Relaxed structures from a DFT study of interstitial As in Si3N4 (P63/m)

They can include metastable forms and reference structures, such as a clean host or a free molecule. Learned potentials proposed many of the starting structures, and made any amorphous part.

A periodic cell (AsN48Si36, charge -3), relaxed in r2SCAN:
85
Lattice="3.8028 -6.5866 5.8122 -7.6055 0 5.8122 -3.8028 -6.5866 -5.8122" pbc="T T T"
N -2.824 -8.738 -2.184
N -6.154 -6.378 -2.178
N -2.445 -4.654 -2.176
N -1.366 -2.012 -0.76
N -1.092 -10.94 -0.706
Si -3.612 -9.26 -0.735
N -5.194 -8.554 -0.744
N -1.423 -6.825 -0.737
N -8.9 -6.723 -0.69
Si -6.209 -5.442 -0.727
Si -1.604 -5.107 -0.73
N -4.804 -4.432 -0.736
Si -0.24 -10.508 0.718
N -7.608 -8.761 0.703
N -2.807 -8.762 0.723
N -0.014 -8.788 0.725
Si -6.012 -8.111 0.719
Si -1.399 -7.758 0.72
Si -8.979 -7.716 0.706
N -6.169 -6.387 0.722
N -2.441 -4.663 0.717
Si -4.011 -3.942 0.714
N -3.764 -2.246 0.656
Si -2.19 -1.534 0.697
Si -2.493 -12.045 2.161
N -3.839 -10.99 2.156
N -1.047 -11.007 2.175
Si -3.615 -9.297 2.178
N -5.16 -8.52 2.16
N -9.021 -6.808 2.188
N -1.443 -6.801 2.169
Si -6.224 -5.465 2.188
Si 1.371 -5.416 2.171
Si -9.202 -5.078 2.179
Si -1.616 -5.073 2.184
N -7.607 -4.421 2.177
N -4.816 -4.442 2.164
N -0.038 -4.387 2.167
Si -7.384 -2.678 2.196
Si 0.21 -2.677 2.167
N -1.394 -1.982 2.168
Si -7.77 -10.694 3.609
Si -0.222 -10.513 3.616
N -7.631 -8.848 3.634
N -2.786 -8.769 3.628
N -0.009 -8.794 3.62
Si -6.031 -8.227 3.643
Si 1.596 -8.103 3.611
Si -8.974 -7.794 3.623
Si -1.383 -7.744 3.624
N -6.214 -6.434 3.633
N 1.225 -6.384 3.629
N -2.46 -4.608 3.625
Si -4.062 -3.864 3.628
N -3.854 -2.163 3.636
Si -2.261 -1.523 3.62
Si -5.332 -1.02 3.587
N -5.975 -10.748 3.729
N -6.461 -2.433 3.65
Si -5.344 -11.578 5.104
Si -3.562 -9.235 5.111
N -5.127 -8.49 5.128
N -1.433 -6.791 5.071
Si -6.227 -5.479 5.082
Si 1.357 -5.426 5.077
Si -1.625 -5.052 5.093
N -7.622 -4.44 5.108
N -4.835 -4.443 5.077
N -0.027 -4.386 5.079
Si -7.377 -2.726 5.071
N -3.735 -10.948 5.152
Si -1.302 -7.745 6.527
N 1.468 -6.398 6.501
N -2.439 -4.539 6.51
Si -4.048 -3.885 6.525
N -6.612 -2.134 6.514
N -6.251 -11.212 6.551
N -2.729 -8.763 6.563
Si -6.02 -8.125 6.552
N -6.235 -6.402 6.554
N -0.975 -6.79 7.89
N -5.003 -4.184 7.927
N -5.259 -8.73 7.982
Si -1.729 -5.151 8.038
As -3.559 -6.404 8.825

A periodic cell (AsN48Si36, charge -1), relaxed in r2SCAN:
85
Lattice="3.8028 -6.5866 5.8122 -7.6055 0 5.8122 -3.8028 -6.5866 -5.8122" pbc="T T T"
N -2.795 -8.751 -2.19
N -6.176 -6.385 -2.174
N -2.441 -4.643 -2.178
N -1.065 -10.971 -0.72
Si -3.599 -9.253 -0.728
N -5.181 -8.551 -0.731
N -8.951 -6.768 -0.74
N -1.417 -6.788 -0.732
Si -6.206 -5.435 -0.724
Si -1.594 -5.065 -0.736
N -4.804 -4.425 -0.728
N -1.382 -1.986 -0.741
Si -0.234 -10.515 0.73
N -7.613 -8.795 0.737
N -2.802 -8.757 0.723
N -0.036 -8.797 0.69
Si -6.011 -8.112 0.728
Si -8.975 -7.722 0.714
Si -1.401 -7.745 0.717
N -6.191 -6.389 0.726
N -2.422 -4.627 0.724
Si -4.005 -3.927 0.721
N -3.78 -2.225 0.702
Si -2.21 -1.517 0.703
N -0.015 -4.362 2.149
Si -2.457 -12.027 2.175
N -3.829 -10.989 2.177
N -1.036 -11.001 2.185
Si -3.601 -9.281 2.178
N -5.166 -8.532 2.171
N -9.01 -6.783 2.171
N -1.43 -6.794 2.166
Si 1.316 -5.457 2.188
Si -6.22 -5.445 2.182
Si -1.595 -5.074 2.177
Si -9.199 -5.044 2.177
N -7.59 -4.399 2.182
N -4.81 -4.428 2.183
Si 0.203 -2.652 2.165
N -1.38 -1.96 2.167
Si -0.208 -10.489 3.627
N -7.622 -8.774 3.624
N -2.772 -8.765 3.62
N 0.015 -8.781 3.628
Si -6.013 -8.132 3.629
Si 1.638 -8.059 3.586
Si -8.993 -7.73 3.623
Si -1.355 -7.739 3.628
N -6.203 -6.393 3.634
N 1.108 -6.37 3.649
N -2.421 -4.633 3.638
Si -4.004 -3.94 3.64
N -6.598 -2.111 3.583
Si -2.205 -1.518 3.628
Si -5.112 -1.136 3.618
N -6.087 -10.924 3.689
Si -7.785 -10.501 3.682
N -3.784 -2.232 3.657
Si -5.363 -11.612 5.096
N -3.766 -10.967 5.117
Si -3.572 -9.249 5.076
N -5.153 -8.522 5.089
N -1.432 -6.799 5.094
Si -6.237 -5.452 5.089
Si 1.34 -5.424 5.082
Si -1.592 -5.076 5.101
N -7.599 -4.379 5.066
N -4.828 -4.429 5.096
N -0.02 -4.369 5.099
Si -7.401 -2.657 5.07
N -6.255 -11.238 6.531
N -2.737 -8.791 6.524
Si -6.045 -8.148 6.523
Si -1.336 -7.755 6.534
N -6.259 -6.406 6.543
N 1.434 -6.381 6.521
N -2.42 -4.602 6.542
Si -4.005 -3.931 6.544
N -6.581 -2.16 6.52
Si -3.622 -9.258 7.936
N -5.319 -8.825 7.935
N -1.094 -6.814 7.967
Si -1.657 -5.132 8.035
N -4.807 -4.476 8.033
As -3.793 -6.577 8.704

A periodic cell (AsN48Si36, charge +1), relaxed in r2SCAN:
85
Lattice="3.8028 -6.5866 5.8122 -7.6055 0 5.8122 -3.8028 -6.5866 -5.8122" pbc="T T T"
N -2.774 -8.768 -2.187
N -6.204 -6.391 -2.186
N -2.43 -4.607 -2.184
N -1.031 -10.972 -0.72
Si -3.581 -9.264 -0.732
N -5.168 -8.565 -0.726
N -8.984 -6.794 -0.721
N -1.409 -6.782 -0.726
Si -6.229 -5.443 -0.731
Si -1.596 -5.059 -0.732
N -4.83 -4.421 -0.725
N -1.393 -1.998 -0.721
Si -0.21 -10.496 0.733
N -7.607 -8.792 0.738
N -2.775 -8.756 0.718
N 0.005 -8.782 0.737
Si -6.009 -8.119 0.724
Si -8.982 -7.745 0.732
Si -1.376 -7.734 0.724
N -6.196 -6.396 0.719
N -2.438 -4.612 0.719
Si -4.024 -3.913 0.725
N -3.81 -2.192 0.738
Si -2.217 -1.525 0.732
Si -5.348 -11.603 2.149
Si 1.316 -5.422 2.146
Si -7.377 -2.739 2.147
Si -2.402 -12.028 2.173
N -3.767 -10.968 2.162
N -1.007 -11.011 2.179
Si -3.579 -9.248 2.168
N -5.174 -8.57 2.178
N -9.029 -6.797 2.178
N -1.401 -6.786 2.179
Si -6.218 -5.453 2.169
Si -9.213 -5.08 2.175
Si -1.609 -5.064 2.169
N -7.612 -4.428 2.165
N -4.832 -4.411 2.179
N -0.024 -4.369 2.164
Si 0.207 -2.656 2.173
N -1.373 -1.959 2.178
N -6.22 -11.168 3.599
Si -0.223 -10.515 3.637
N -7.599 -8.752 3.641
N -2.795 -8.752 3.627
N -0.035 -8.794 3.643
Si -5.998 -8.099 3.631
Si -8.993 -7.726 3.637
Si -1.401 -7.735 3.632
N -6.182 -6.381 3.627
N 1.393 -6.397 3.595
N -2.432 -4.63 3.628
Si -4.012 -3.934 3.631
N -6.572 -2.184 3.596
N -3.781 -2.22 3.641
Si -2.195 -1.525 3.637
Si -7.831 -10.443 3.66
Si 1.547 -8.16 3.656
Si -5.125 -1.168 3.658
Si -5.392 -11.658 5.082
N -3.807 -10.983 5.069
Si -3.591 -9.269 5.072
N -5.174 -8.559 5.091
N -1.41 -6.79 5.091
Si -6.23 -5.432 5.072
Si 1.388 -5.431 5.082
Si -1.586 -5.065 5.073
N -7.604 -4.386 5.067
N -4.823 -4.416 5.091
N 0.008 -4.398 5.066
Si -7.401 -2.674 5.082
N -6.232 -11.203 6.527
N -2.77 -8.794 6.526
Si -6.016 -8.105 6.534
Si -1.387 -7.746 6.535
N -6.232 -6.383 6.525
N 1.41 -6.386 6.527
N -2.408 -4.591 6.527
Si -4.007 -3.917 6.535
N -6.585 -2.176 6.527
N -5.183 -8.59 8.019
N -1.396 -6.78 8.02
N -4.834 -4.413 8.022
As -3.809 -6.586 8.697

A periodic cell (AsN48Si36, charge +3), relaxed in r2SCAN:
85
Lattice="3.8028 -6.5866 5.8122 -7.6055 0 5.8122 -3.8028 -6.5866 -5.8122" pbc="T T T"
N -2.757 -8.791 -2.182
N -6.23 -6.393 -2.183
N -2.417 -4.581 -2.182
N -1.008 -10.999 -0.722
Si -3.583 -9.263 -0.729
N -5.171 -8.573 -0.728
N -9.022 -6.802 -0.722
N -1.405 -6.782 -0.727
Si -6.227 -5.443 -0.73
Si -1.598 -5.061 -0.728
N -4.835 -4.413 -0.727
N -1.379 -1.964 -0.723
Si -0.204 -10.497 0.743
N -7.61 -8.791 0.738
N -2.77 -8.765 0.72
N 0.008 -8.783 0.737
Si -6.008 -8.117 0.721
Si -8.988 -7.75 0.744
Si -1.379 -7.734 0.722
N -6.202 -6.396 0.718
N -2.435 -4.605 0.721
Si -4.023 -3.914 0.721
N -3.807 -2.19 0.737
Si -2.216 -1.518 0.743
Si -5.337 -11.587 2.142
Si 1.289 -5.418 2.139
Si -7.36 -2.762 2.142
Si -2.399 -12.028 2.184
N -3.772 -10.968 2.179
N -1.009 -11.014 2.18
Si -3.579 -9.244 2.167
N -5.187 -8.595 2.175
N -9.035 -6.794 2.182
N -1.374 -6.785 2.176
Si -6.213 -5.456 2.166
Si -9.214 -5.083 2.185
Si -1.618 -5.068 2.168
N -7.61 -4.426 2.179
N -4.848 -4.386 2.175
N -0.027 -4.372 2.179
Si 0.206 -2.653 2.185
N -1.367 -1.957 2.18
N -6.293 -11.289 3.615
Si -0.225 -10.522 3.637
N -2.794 -8.751 3.624
N -0.032 -8.797 3.625
N -7.6 -8.749 3.625
Si -5.995 -8.093 3.62
Si -8.998 -7.721 3.637
Si -1.404 -7.737 3.621
N -6.177 -6.382 3.623
N 1.521 -6.394 3.611
N -2.437 -4.634 3.624
Si -4.009 -3.936 3.621
N -3.777 -2.218 3.626
N -6.629 -2.084 3.614
Si -2.186 -1.524 3.636
Si -7.846 -10.413 3.664
Si 1.533 -8.182 3.664
Si -5.096 -1.171 3.663
Si -5.38 -11.665 5.115
N -3.809 -10.981 5.068
Si -3.597 -9.267 5.062
N -5.185 -8.574 5.077
N -1.393 -6.794 5.077
Si -6.223 -5.428 5.061
Si 1.383 -5.415 5.114
Si -1.587 -5.073 5.062
N -7.602 -4.388 5.068
N -4.831 -4.4 5.078
N 0.004 -4.401 5.066
Si -7.41 -2.686 5.113
N -6.222 -11.188 6.54
N -2.793 -8.764 6.527
Si -6.028 -8.099 6.502
Si -1.383 -7.76 6.504
N -6.191 -6.375 6.527
N 1.394 -6.383 6.538
N -2.423 -4.627 6.528
Si -3.997 -3.907 6.502
N -6.578 -2.193 6.539
N -5.113 -8.47 8.004
N -1.514 -6.783 8.004
N -4.776 -4.513 8.005
As -3.816 -6.585 8.718

A periodic cell (AsN48Si36, charge -2, atomic moments summing to 0.6 μB), relaxed in r2SCAN:
85
Lattice="3.8028 -6.5866 5.8122 -7.6055 0 5.8122 -3.8028 -6.5866 -5.8122" pbc="T T T"
N -2.799 -8.75 -2.179
N -6.181 -6.392 -2.17
N -2.438 -4.641 -2.173
N -9.01 -6.756 -0.753
N -1.055 -11.005 -0.717
Si -3.587 -9.263 -0.725
N -5.155 -8.533 -0.729
N -1.426 -6.811 -0.728
Si -6.202 -5.445 -0.718
Si -1.592 -5.088 -0.727
N -4.795 -4.447 -0.723
N -1.374 -1.983 -0.748
Si -0.233 -10.528 0.721
N -2.791 -8.781 0.735
N -0.019 -8.811 0.724
N -7.606 -8.725 0.675
Si -6.001 -8.102 0.724
Si -1.391 -7.762 0.728
Si -8.999 -7.709 0.707
N -6.184 -6.381 0.731
N -2.411 -4.637 0.729
Si -3.994 -3.939 0.723
N -3.776 -2.23 0.701
Si -2.191 -1.533 0.72
Si -2.484 -12.036 2.178
N -3.851 -11.004 2.169
N -1.042 -11.028 2.18
Si -3.615 -9.302 2.184
N -5.162 -8.521 2.174
N -9.015 -6.795 2.181
N -1.444 -6.815 2.178
Si -6.22 -5.448 2.188
Si -9.197 -5.067 2.187
Si -1.558 -5.087 2.178
N -7.6 -4.403 2.193
N -4.804 -4.439 2.174
N 0.025 -4.421 2.168
Si -7.399 -2.674 2.186
Si 0.244 -2.714 2.172
N -1.359 -1.994 2.172
Si -7.783 -10.608 3.619
Si -0.224 -10.528 3.624
N -2.79 -8.784 3.636
N -0.036 -8.816 3.642
Si -6.019 -8.161 3.644
Si 1.549 -8.122 3.633
Si -8.975 -7.771 3.629
Si -1.393 -7.744 3.642
N -6.209 -6.404 3.632
N -2.413 -4.634 3.619
Si -4.001 -3.94 3.628
N -6.52 -2.249 3.632
N -3.771 -2.23 3.644
Si -2.188 -1.529 3.628
Si -5.137 -1.162 3.625
N -6.03 -10.859 3.72
N -7.611 -8.809 3.65
N 1.149 -6.423 3.675
Si -5.352 -11.596 5.096
N -3.748 -10.973 5.143
Si -3.574 -9.255 5.106
N -5.14 -8.515 5.118
N -1.453 -6.793 5.108
Si -6.242 -5.457 5.085
Si 1.348 -5.45 5.087
Si -1.592 -5.05 5.093
N -7.612 -4.395 5.075
N -4.826 -4.436 5.072
N -0.003 -4.384 5.088
Si -7.388 -2.68 5.071
N -6.236 -11.22 6.55
Si -6.035 -8.127 6.543
N -6.316 -6.415 6.512
N 1.418 -6.402 6.537
N -2.394 -4.462 6.487
Si -4.024 -3.85 6.503
N -6.604 -2.14 6.516
N -2.741 -8.792 6.56
Si -1.339 -7.754 6.551
N -4.979 -4.111 7.926
N -5.266 -8.706 7.997
N -1.137 -6.82 7.988
Si -6.138 -5.487 7.996
Si -1.745 -5.118 8.017
As -3.828 -6.284 8.401

A periodic cell (AsN48Si36, atomic moments summing to 0.6 μB), relaxed in r2SCAN:
85
Lattice="3.8028 -6.5866 5.8122 -7.6055 0 5.8122 -3.8028 -6.5866 -5.8122" pbc="T T T"
N -2.787 -8.758 -2.191
N -6.188 -6.388 -2.179
N -2.433 -4.628 -2.181
N -1.044 -10.982 -0.72
Si -3.591 -9.257 -0.731
N -5.178 -8.56 -0.729
N -8.973 -6.779 -0.736
N -1.408 -6.786 -0.731
Si -6.214 -5.442 -0.725
Si -1.593 -5.064 -0.733
N -4.812 -4.433 -0.723
N -1.394 -1.985 -0.742
Si -0.22 -10.511 0.73
N -7.614 -8.796 0.738
N -0.023 -8.794 0.713
N -2.792 -8.748 0.718
Si -6.012 -8.117 0.728
Si -8.981 -7.732 0.719
Si -1.389 -7.738 0.72
N -6.2 -6.395 0.724
N -2.426 -4.617 0.723
Si -4.013 -3.922 0.725
N -3.796 -2.211 0.72
Si -2.215 -1.522 0.716
Si -7.412 -2.7 2.14
Si -2.417 -12.03 2.174
Si -5.359 -11.635 2.184
N -3.771 -10.964 2.167
N -1.012 -11.016 2.181
Si -3.587 -9.25 2.173
N -5.172 -8.549 2.175
N -9.015 -6.792 2.173
N -1.418 -6.791 2.175
Si -6.22 -5.45 2.178
Si 1.301 -5.449 2.174
Si -9.202 -5.064 2.176
Si -1.604 -5.069 2.175
N -7.6 -4.411 2.178
N -4.818 -4.425 2.183
N -0.02 -4.364 2.159
Si 0.203 -2.652 2.167
N -1.379 -1.964 2.17
N -6.114 -11.018 3.647
Si -0.216 -10.518 3.634
N -7.613 -8.775 3.63
N -2.792 -8.751 3.628
N -0.035 -8.803 3.64
Si -6.009 -8.119 3.633
Si 1.549 -8.132 3.625
Si -8.99 -7.734 3.629
Si -1.389 -7.736 3.635
N -6.2 -6.39 3.633
N 1.215 -6.397 3.631
N -2.423 -4.627 3.636
Si -4.008 -3.94 3.638
N -3.784 -2.228 3.649
N -6.595 -2.128 3.588
Si -2.201 -1.523 3.631
Si -5.115 -1.151 3.632
Si -7.789 -10.491 3.676
Si -5.364 -11.629 5.091
N -3.775 -10.972 5.1
Si -3.581 -9.255 5.082
N -5.167 -8.543 5.095
N -1.423 -6.791 5.095
Si -6.236 -5.445 5.084
Si 1.361 -5.434 5.082
Si -1.585 -5.067 5.089
N -7.601 -4.379 5.067
N -4.821 -4.434 5.096
N -0.003 -4.381 5.083
Si -7.406 -2.66 5.071
N -6.237 -11.216 6.529
N -2.754 -8.79 6.533
Si -6.039 -8.131 6.531
Si -1.36 -7.746 6.538
N -6.26 -6.398 6.538
N 1.419 -6.387 6.526
N -2.397 -4.583 6.542
Si -3.997 -3.928 6.535
N -6.587 -2.164 6.52
N -5.274 -8.719 7.982
N -1.214 -6.786 7.992
N -4.804 -4.477 8.028
As -3.815 -6.519 8.612

A periodic cell (AsN48Si36, charge +2, atomic moments summing to 0.6 μB), relaxed in r2SCAN:
85
Lattice="3.8028 -6.5866 5.8122 -7.6055 0 5.8122 -3.8028 -6.5866 -5.8122" pbc="T T T"
N -2.768 -8.778 -2.184
N -6.215 -6.391 -2.185
N -2.423 -4.596 -2.183
N -1.017 -10.992 -0.728
Si -3.584 -9.262 -0.73
N -5.17 -8.568 -0.728
N -9.01 -6.798 -0.728
N -1.407 -6.783 -0.726
Si -6.227 -5.441 -0.731
Si -1.596 -5.062 -0.729
N -4.832 -4.416 -0.727
N -1.382 -1.976 -0.729
Si -0.207 -10.499 0.734
N -7.609 -8.788 0.735
N -2.774 -8.761 0.72
N 0.004 -8.784 0.735
Si -6.009 -8.115 0.722
Si -8.988 -7.747 0.734
Si -1.379 -7.736 0.724
N -6.198 -6.394 0.718
N -2.435 -4.609 0.72
Si -4.021 -3.915 0.723
N -3.805 -2.193 0.735
Si -2.214 -1.52 0.733
Si -5.336 -11.593 2.149
Si 1.298 -5.414 2.147
Si -7.37 -2.759 2.149
Si -2.399 -12.027 2.178
N -3.766 -10.966 2.172
N -1.006 -11.013 2.176
Si -3.579 -9.244 2.17
N -5.182 -8.581 2.176
N -9.034 -6.797 2.178
N -1.391 -6.786 2.178
Si -6.213 -5.456 2.169
Si -9.214 -5.084 2.179
Si -1.616 -5.067 2.17
N -7.611 -4.432 2.172
N -4.838 -4.4 2.177
N -0.03 -4.369 2.173
Si 0.205 -2.654 2.179
N -1.369 -1.956 2.176
N -6.257 -11.225 3.604
Si -0.223 -10.52 3.635
N -2.796 -8.75 3.629
N -0.036 -8.798 3.632
N -7.6 -8.746 3.632
Si -5.997 -8.094 3.625
Si -8.998 -7.722 3.636
Si -1.404 -7.736 3.627
N -6.177 -6.381 3.627
N 1.443 -6.396 3.602
N -2.434 -4.635 3.629
Si -4.009 -3.936 3.626
N -3.774 -2.221 3.632
N -6.593 -2.144 3.604
Si -2.188 -1.523 3.635
Si -7.839 -10.42 3.657
Si 1.534 -8.17 3.657
Si -5.103 -1.176 3.657
Si -5.384 -11.659 5.096
N -3.806 -10.98 5.07
Si -3.596 -9.265 5.071
N -5.183 -8.567 5.085
N -1.401 -6.794 5.086
Si -6.223 -5.431 5.07
Si 1.38 -5.423 5.095
Si -1.589 -5.071 5.072
N -7.602 -4.39 5.07
N -4.825 -4.406 5.085
N 0.002 -4.398 5.07
Si -7.403 -2.684 5.096
N -6.225 -11.196 6.533
N -2.786 -8.772 6.534
Si -6.024 -8.105 6.521
Si -1.38 -7.754 6.522
N -6.203 -6.379 6.533
N 1.401 -6.383 6.531
N -2.42 -4.615 6.534
Si -4.005 -3.907 6.521
N -6.583 -2.185 6.532
N -5.149 -8.537 8.013
N -1.443 -6.781 8.014
N -4.814 -4.45 8.014
As -3.806 -6.588 8.706

A periodic cell (AsN48Si36, charge +2, atomic moments summing to 0.6 μB), relaxed in r2SCAN:
85
Lattice="3.8028 -6.5866 5.8122 -7.6055 0 5.8122 -3.8028 -6.5866 -5.8122" pbc="T T T"
N -2.772 -8.815 -2.158
N -6.179 -6.44 -2.158
N -2.427 -4.669 -2.164
As -3.831 -6.644 -1.079
N -1.03 -11.035 -0.736
Si -3.541 -9.425 -0.714
N -5.117 -8.558 -0.749
N -8.985 -6.838 -0.736
N -1.439 -6.828 -0.744
Si -6.333 -5.459 -0.716
Si -1.514 -5.045 -0.721
N -4.804 -4.522 -0.748
N -1.367 -2.041 -0.737
Si -0.21 -10.548 0.712
N -7.594 -8.838 0.707
N -2.768 -8.831 0.716
N 0.01 -8.832 0.711
Si -6.023 -8.163 0.745
Si -8.974 -7.789 0.713
Si -1.36 -7.802 0.74
N -6.205 -6.43 0.711
N -2.409 -4.658 0.712
Si -3.999 -3.951 0.742
N -3.797 -2.25 0.709
Si -2.2 -1.58 0.71
Si -2.411 -12.067 2.164
N -3.794 -11.039 2.184
N -1.013 -11.044 2.175
Si -3.581 -9.324 2.185
N -5.157 -8.6 2.171
N -8.999 -6.848 2.177
N -1.417 -6.838 2.172
Si -6.226 -5.481 2.185
Si 1.392 -5.484 2.173
Si -9.19 -5.124 2.164
Si -1.578 -5.113 2.183
N -4.811 -4.48 2.169
N -7.606 -4.444 2.178
N 0.012 -4.437 2.183
Si -7.39 -2.726 2.172
Si 0.219 -2.726 2.166
N -1.37 -2.027 2.173
N -6.236 -11.269 3.622
Si -7.811 -10.564 3.621
Si -0.208 -10.497 3.595
N -7.577 -8.846 3.625
N -2.765 -8.831 3.631
N 0.008 -8.81 3.626
Si -5.992 -8.154 3.63
Si 1.613 -8.153 3.621
Si -8.929 -7.813 3.602
Si -1.385 -7.784 3.628
N -6.208 -6.436 3.628
N 1.431 -6.437 3.622
N -2.412 -4.651 3.63
Si -4.01 -3.984 3.629
N -3.816 -2.263 3.626
N -6.583 -2.219 3.621
Si -2.249 -1.612 3.593
Si -5.189 -1.201 3.623
Si -5.424 -11.707 5.079
N -3.844 -10.997 5.083
Si -3.596 -9.283 5.084
N -5.169 -8.588 5.082
N -1.422 -6.855 5.083
Si -6.189 -5.491 5.083
Si 1.405 -5.514 5.078
Si -1.606 -5.144 5.084
N -4.797 -4.478 5.082
N 0 -4.502 5.085
N -7.55 -4.423 5.083
Si -7.37 -2.702 5.079
N -6.244 -11.269 6.538
N -2.767 -8.833 6.534
Si -6.003 -8.152 6.535
Si -1.379 -7.796 6.534
N -6.206 -6.433 6.535
N 1.433 -6.444 6.54
N -2.41 -4.652 6.535
Si -4.004 -3.971 6.534
N -6.577 -2.211 6.539
N -5.175 -8.622 7.981
N -1.388 -6.846 7.983
Si -1.587 -5.125 7.986
N -4.822 -4.452 7.982

A periodic cell (AsN48Si36, charge +1), relaxed in r2SCAN:
85
Lattice="3.8028 -6.5866 5.8122 -7.6055 0 5.8122 -3.8028 -6.5866 -5.8122" pbc="T T T"
N -2.743 -8.777 -2.178
N -6.156 -6.379 -2.173
N -2.388 -4.614 -2.177
N -0.986 -11.019 -0.745
Si -3.558 -9.261 -0.724
N -5.144 -8.566 -0.728
N -8.972 -6.78 -0.735
N -1.369 -6.798 -0.734
Si -6.182 -5.423 -0.728
Si -1.556 -5.074 -0.729
N -4.783 -4.404 -0.734
N -1.317 -1.956 -0.742
Si -0.185 -10.522 0.717
N -2.758 -8.755 0.728
N 0.001 -8.805 0.71
N -7.561 -8.746 0.718
Si -5.96 -8.084 0.721
Si -8.959 -7.718 0.722
Si -1.359 -7.741 0.721
N -6.151 -6.371 0.724
N -2.393 -4.644 0.725
Si -3.965 -3.939 0.717
N -3.716 -2.233 0.71
Si -2.143 -1.518 0.718
Si -2.376 -12.027 2.181
Si -5.308 -11.647 2.22
N -3.741 -10.963 2.188
N -0.978 -11.008 2.175
Si -3.553 -9.246 2.184
N -5.145 -8.561 2.173
N -8.981 -6.791 2.182
N -1.369 -6.796 2.18
Si -6.181 -5.437 2.181
Si 1.319 -5.431 2.192
Si -9.167 -5.068 2.184
Si -1.583 -5.078 2.185
N -7.567 -4.403 2.184
N -4.787 -4.408 2.17
N -0.004 -4.367 2.195
Si -7.344 -2.701 2.195
Si 0.242 -2.656 2.181
N -1.329 -1.951 2.18
N -6.174 -11.188 3.639
Si -7.772 -10.516 3.628
Si -0.171 -10.505 3.624
N -7.579 -8.801 3.605
N 0.042 -8.789 3.618
N -2.751 -8.743 3.64
Si -5.985 -8.118 3.623
Si 1.627 -8.107 3.627
Si -8.953 -7.747 3.63
Si -1.335 -7.747 3.629
N -6.158 -6.39 3.637
N 1.414 -6.381 3.627
N -2.414 -4.643 3.648
Si -3.988 -3.908 3.62
N -6.532 -2.174 3.625
N -3.753 -2.202 3.631
Si -2.17 -1.513 3.632
Si -5.122 -1.156 3.631
Si -5.349 -11.64 5.097
N -3.756 -10.963 5.102
Si -3.56 -9.246 5.086
N -5.166 -8.582 5.083
N -1.324 -6.803 5.091
Si -6.208 -5.43 5.078
Si 1.408 -5.44 5.088
Si -1.548 -5.088 5.076
N -7.576 -4.386 5.089
N -4.833 -4.357 5.066
N 0.026 -4.391 5.103
Si -7.343 -2.672 5.079
N -6.195 -11.202 6.541
Si -6.03 -8.149 6.517
Si -1.24 -7.764 6.531
N 1.448 -6.386 6.535
Si -4.022 -3.833 6.491
N -6.539 -2.181 6.54
N -2.725 -8.729 6.559
N -6.257 -6.396 6.555
N -2.425 -4.658 6.577
As -3.734 -6.463 7.137
N -4.799 -4.448 7.937
N -5.148 -8.573 7.963
N -1.222 -6.791 7.976

A periodic cell (AsN48Si36, atomic moments summing to 0.6 μB), relaxed in r2SCAN:
85
Lattice="3.8028 -6.5866 5.8122 -7.6055 0 5.8122 -3.8028 -6.5866 -5.8122" pbc="T T T"
N -2.8 -8.715 -2.174
N -6.346 -6.378 -2.179
N -2.39 -4.508 -2.181
As -3.785 -6.804 -2.076
N -4.862 -4.367 -0.757
N -1.025 -10.984 -0.722
Si -3.626 -9.265 -0.688
N -5.286 -8.728 -0.708
N -9.024 -6.788 -0.722
N -1.256 -6.773 -0.727
Si -6.257 -5.423 -0.726
Si -1.579 -5.047 -0.726
N -1.386 -1.959 -0.729
Si -0.219 -10.493 0.735
N -7.634 -8.786 0.739
N 0.003 -8.782 0.731
N -2.786 -8.733 0.723
Si -6.043 -8.126 0.728
Si -8.989 -7.728 0.732
Si -1.363 -7.726 0.724
N -6.191 -6.39 0.709
N -2.447 -4.63 0.71
Si -4.029 -3.913 0.71
N -3.83 -2.196 0.7
Si -2.24 -1.534 0.719
Si 0.172 -2.677 2.149
Si -2.447 -12.006 2.177
Si -5.405 -11.652 2.177
N -3.82 -10.957 2.167
N -1.062 -10.941 2.188
Si -3.594 -9.243 2.179
N -5.183 -8.552 2.175
N -8.9 -6.77 2.177
N -1.408 -6.777 2.174
Si -6.225 -5.439 2.169
Si 1.381 -5.429 2.182
Si -1.607 -5.053 2.173
Si -9.183 -5.043 2.18
N -7.592 -4.378 2.175
N -4.829 -4.413 2.165
N -0.001 -4.391 2.186
Si -7.396 -2.661 2.18
N -1.471 -2.113 2.154
N -6.235 -11.215 3.636
Si -7.811 -10.516 3.635
Si -0.223 -10.431 3.623
N -7.578 -8.807 3.633
N -2.792 -8.743 3.633
N -0.007 -8.736 3.625
Si -5.997 -8.101 3.633
Si 1.595 -8.093 3.628
Si -8.888 -7.719 3.63
Si -1.396 -7.71 3.632
N -6.191 -6.378 3.63
N 1.418 -6.37 3.636
N -2.448 -4.631 3.627
Si -4.029 -3.916 3.625
N -6.6 -2.154 3.634
N -3.837 -2.203 3.626
Si -2.238 -1.547 3.627
Si -5.192 -1.144 3.631
Si -5.406 -11.654 5.093
N -3.823 -10.96 5.097
Si -3.597 -9.248 5.088
N -5.18 -8.548 5.088
N -1.416 -6.774 5.088
Si -6.233 -5.427 5.086
Si 1.385 -5.435 5.092
Si -1.605 -5.048 5.085
N -7.598 -4.366 5.095
N -4.832 -4.408 5.083
N 0.005 -4.395 5.088
Si -7.403 -2.65 5.084
N -6.244 -11.211 6.549
N -2.796 -8.747 6.538
Si -6.013 -8.097 6.54
Si -1.396 -7.731 6.534
N -6.187 -6.373 6.543
N 1.413 -6.385 6.549
N -2.448 -4.626 6.545
Si -4.027 -3.914 6.537
N -6.609 -2.139 6.547
N -5.179 -8.547 7.989
N -1.416 -6.786 7.987
N -4.835 -4.396 7.998
